Crystal record: RuCo2Ni2 (R-3m)

The starting structure is that of Ni (Fm-3m), with 2/5 of the Ni replaced by Co and 1/5 of the Ni replaced by Ru in one ordered arrangement.

Method
Our DFT code relaxed the cell in PBE, with our DFT code's soft PAW datasets, plane waves to 420 eV, Gaussian smearing of 0.1 eV. That geometry also served for r2SCAN (our DFT code). A copy was also relaxed with the machine-learned potential MACE-MPA-0.

Computing times, on virtual CPUs of a shared Intel Xeon (Granite Rapids) server
Method | k-points | One run
PBE (our DFT code) | 16×16×16 | 97 s on 16 CPUs
r2SCAN (our DFT code) | 16×16×16 | 2.7 min on 8 CPUs
MACE-MPA-0 | n/a | under 1 s on 1 CPU
One run is the wall time to compute the 5-atom cell from scratch, at fixed geometry with those k-points, plus any analysis of its bands, orbitals and charges, which differs between methods.

The density of states is a broadened average over interpolated bands, and can be 20% or more from the value at the Fermi level itself. Bulk RuCo2Ni2 was computed with parallel spins. At its relaxed geometry under PBE, the lower of two antiparallel starts ends within 15 meV per magnetic atom, so the true order is left open. The k-mesh alone can make changes of about 3% in the density of states, so its trend here is hardly resolved.

Properties
Property | Method and value
Formation energy (eV/atom) | PBE gives 0.103, MACE-MPA-0 gives 0.124
Bulk modulus (GPa) | MACE-MPA-0 gives 219
Density of states within 0.4 eV of E_F (states/eV per atom) | PBE gives 1.33, r2SCAN gives 1.13

In Quantum ESPRESSO, PBE converged to another spin state.

Stability
At 0 K, MACE-MPA-0 finds no imaginary vibration in a supercell of 80 atoms. In PBE it is unstable against its elements.

Structure
The crystal is trigonal, R-3m (No. 166, hexagonal axes), with a = 2.558 Å, c = 30.866 Å. Its sites are Co 6c (0, 0, 0.1984); Ni 6c (0, 0, 0.4023); Ru 3a (0, 0, 0).